Relaxed structures: Sc3BiO6

One point defect at a time was put into Sc3BiO6: Sc vacancy (site 1 of 3); Sc vacancy (site 2 of 3); Sc-on-Bi antisite. The perfect cell has 40 atoms. Its lattice was held, and the atoms relaxed.

A neutral Sc vacancy (site 1 of 3) in Sc3BiO6 (R3), 40-atom cell, spin-polarized, relaxed in PBEsol (VASP):
{"group": "R3", "cell": {"a": 10.998, "c": 14.353}, "sites": [["Bi", "3a", 0, 0, 0.975], ["Bi", "9b", 0.001, 0.5014, 0.0026], ["O", "9b", 0.0131, 0.1773, 0.2142], ["O", "9b", 0.0169, 0.6814, 0.2119], ["O", "9b", 0.0375, 0.3501, 0.7225], ["O", "9b", 0.0378, 0.8282, 0.7169], ["O", "9b", 0.1554, 0.1255, 0.3835], ["O", "9b", 0.1608, 0.0015, 0.8911], ["O", "9b", 0.1632, 0.4849, 0.2142], ["O", "9b", 0.1658, 0.6752, 0.7128], ["Sc", "3a", 0, 0, 0.2737], ["Sc", "3a", 0, 0, 0.4881], ["Sc", "9b", 0.0054, 0.505, 0.2781], ["Sc", "9b", 0.0073, 0.5008, 0.7825], ["Sc", "9b", 0.0084, 0.5041, 0.4912]]}

A neutral Sc vacancy (site 2 of 3) in Sc3BiO6 (R3), 40-atom cell, spin-polarized, relaxed in PBEsol (VASP):
39
Lattice="0 -6.3496 -4.7844 5.4989 3.1748 -4.7844 5.4989 -3.1748 4.7844" pbc="T T T"
Sc 8.233 -4.757 -7.069
Sc 5.517 -0.038 -7.053
Sc 2.718 -4.764 -7.001
Sc 5.471 -3.143 -6.374
O 4.365 -4.646 -5.481
O 7.383 -3.287 -5.468
O 4.89 -1.426 -5.514
Bi 0.087 -6.322 -4.768
Bi 8.306 -1.517 -4.615
Sc 5.417 -0.04 -3.988
Sc 8.224 -4.779 -3.934
Sc 2.804 -4.704 -3.948
O 6.605 -1.576 -3.167
O 3.54 -0.115 -3.16
O 3.838 -6.385 -3.147
O 3.63 -3.068 -3.109
O 9.071 -2.989 -3.142
O 9.285 -6.262 -2.982
O 0.91 -4.961 -3.04
O 6.415 -4.86 -2.957
O 6.284 1.677 -3.042
Sc 5.498 -3.16 -2.153
Sc 2.725 -1.611 -1.742
Sc 5.482 -6.397 -1.634
Sc 8.292 -1.533 -1.588
O 4.589 -4.687 -0.883
O 4.552 -1.776 -0.937
O 7.062 -2.845 -0.83
O 10.12 -1.971 -0.752
O 4.228 -7.745 -0.743
O 7.235 -6.823 -0.656
O 1.668 -3.123 -0.7
O 2.203 0.093 -0.741
O 7.585 0.232 -0.698
Bi 8.015 -4.649 -0.002
Bi 5.482 -0.205 0.091
O 6.653 -4.968 1.729
O 3.385 -3.332 1.695
O 6.393 -1.273 1.738

A neutral Sc-on-Bi antisite in Sc3BiO6 (R3), 40-atom cell, relaxed in PBEsol (VASP):
{"group": "R3", "cell": {"a": 10.998, "c": 14.353}, "sites": [["Bi", "9b", 0.1635, 0.3335, 0.3345], ["O", "9b", 0.0114, 0.6753, 0.2115], ["O", "9b", 0.0167, 0.1801, 0.2168], ["O", "9b", 0.0391, 0.359, 0.718], ["O", "9b", 0.0452, 0.8591, 0.7181], ["O", "9b", 0.1492, 0.0007, 0.8841], ["O", "9b", 0.1539, 0.1253, 0.3842], ["O", "9b", 0.1585, 0.4831, 0.2138], ["O", "9b", 0.1649, 0.6814, 0.7163], ["Sc", "3a", 0, 0, 0.2785], ["Sc", "3a", 0, 0, 0.4895], ["Sc", "3a", 0, 0, 0.783], ["Sc", "3a", 0, 0, 0.9931], ["Sc", "9b", 0.0007, 0.4974, 0.4901], ["Sc", "9b", 0.0057, 0.5053, 0.7811], ["Sc", "9b", 0.1691, 0.8295, 0.6115]]}
